Computed properties of VSi4C4Sn (Cm)

VSi4C4Sn was derived from GeSi4C4Sn (Cm; itself made from SiC by substitution) by replacing Ge by Pb, then replacing Pb by V.

The geometry is from PBEsol (VASP, 520 eV cutoff) under symmetry constraints. Single-point runs followed with r2SCAN (VASP). Values from the machine-learned potential SevenNet-0 follow a separate relaxation.

Computing times, on virtual CPUs of a shared Intel Xeon server
Method | k-points | One run
PBEsol (VASP) | 10×10×10 | not given
r2SCAN (VASP) | 10×10×10 | not given
rMS-RPBEl (VASP) | 10×10×10 | not given
SevenNet-0 | n/a | under 1 s on 1 CPU
PBEsol+DMFT (w2dynamics) | 12×12×12 | 12 min on 8 CPUs
One run is the wall time to compute the 10-atom cell from scratch, at fixed geometry with those k-points, plus any analysis of its bands, orbitals and charges, which differs between methods. DMFT's k-points and times are for primitive cells, which can have fewer atoms, and one run covers its bands and all the iterations of its loop.

An atom moved by 0.9 Å as the cell relaxed, so its bonds may not be those that it was built with. The formation energy's elemental references include diamond-cubic C. The density of states is a broadened average over interpolated bands, and can be 20% or more from the value at the Fermi level itself. The spins were started parallel, and another order may lie lower.

The crystal is monoclinic, Cm (No. 8), with a = 11.324 Å, b = 3.142 Å, c = 7.565 Å, β = 117.4°. Its sites are C 2a (0.0328, 0, 0.988), 2a (0.5665, 0, 0.359), 2a (0.7849, 0, 0.192), 2a (0.3878, 0, 0.574); Si 2a (0.9775, 0, 0.703), 2a (0.6057, 0, 0.146), 2a (0.8619, 0, 0.952), 2a (0.3894, 0, 0.324); V 2a (0.2101, 0, 0.944); Sn 2a (0.1834, 0, 0.567).

At 0 K, SevenNet-0 finds no imaginary vibration in a supercell of 80 atoms. In PBEsol it is unstable against its elements.

Formation energy (eV/atom): PBEsol gives 0.185, SevenNet-0 gives 0.091
Spin moment per atom (μB): PBEsol gives 0.10, r2SCAN gives 0.10
Volume per atom (Å³): PBEsol gives 11.94, SevenNet-0 gives 12.14
Bulk modulus (GPa): SevenNet-0 gives 165
Density of states at E_F (states/eV per atom): PBEsol gives 0.26, r2SCAN gives 0.14

It has no band gap in PBEsol, and the states at the Fermi level are mainly V d. Dynamical mean-field theory (PBEsol+DMFT in w2dynamics; U = 4.9 eV and J = 0.64 eV on V d) describes the paramagnet at 600 K. Such results depend on U and J. The paramagnet is a bad metal, in which d electrons of V scatter too strongly to form quasiparticles, so it has no mass enhancement. It has unscreened d moments of up to 0.8 μB.